Computed properties of Li2ZnSiGeO6 (P2)

This crystal was built from Li2ZnGe2O6 (P2; itself made from Li2Al2SiO6 by substitution) by replacing 50% of the Ge by Si in an ordered pattern.

VASP relaxed the cell in PBE, with PBE PAW potentials (Li_sv, O, Si, Zn, Ge_d), a 520 eV cutoff, Gaussian smearing of 0.02 eV. That geometry also served for the hybrid PBE0@PBE (GPAW). A copy was also relaxed with the machine-learned potential MACE-MPA-0.

Computing times, on virtual CPUs of a shared server
Method | k-points | One run
PBE (VASP) | 6×4×6 | not given
r2SCAN (GPAW) | 6×4×6 | 13 min on 8 CPUs
PBE0@PBE (GPAW) | 3×3×3 | 4.4 min on 2 CPUs
MACE-MPA-0 | n/a | under 1 s on 1 CPU
One run is the wall time to compute the 11-atom cell from scratch, at fixed geometry with those k-points, plus any analysis of its bands, orbitals and charges, which differs between methods.

In PBE, the valence edge lies off the points of symmetry and was only roughly located, which at times puts the hole mass 10% or more off.

Property | Method and value
Band gap (eV) | PBE gives 3.43, PBE0@PBE gives 6.07
Formation energy (eV/atom) | PBE gives −2.068, MACE-MPA-0 gives −2.199
Volume per atom (Å³) | PBE gives 13.72, MACE-MPA-0 gives 13.72
Harmonic-mean electron mass (m_e) | PBE gives 0.484
Harmonic-mean hole mass (m_e) | PBE gives 3.01

In PBE the gap is indirect; the valence edge is mainly O p. Local-orbital RPBE in the program SIESTA has no result, as it relaxes the crystal to another structure.

At 0 K, MACE-MPA-0 finds it unstable, with imaginary vibration at the zone centre (down to 34i cm⁻¹). Its PBE energy of mixing from Li2ZnGe2O6 and Li2ZnSi2O6 in the P2 structure is +6 meV/atom.

The crystal is monoclinic (P2). Its primitive cell in fractional coordinates:
a, b, c = 5.464, 5.973, 5.465 Å; α, β, γ = 90°, 122.2°, 90°
Li 0 0.8034 0
Li 0 0.2437 0
O 0.439 0.3127 0.2221
O 0.8216 0.6446 0.1653
O 0.8047 0.0195 0.6548
O 0.561 0.3127 0.7779
O 0.1784 0.6446 0.8347
O 0.1953 0.0195 0.3452
Zn 0 0.8452 0.5
Si 0.5 0.157 0.5
Ge 0.5 0.497 0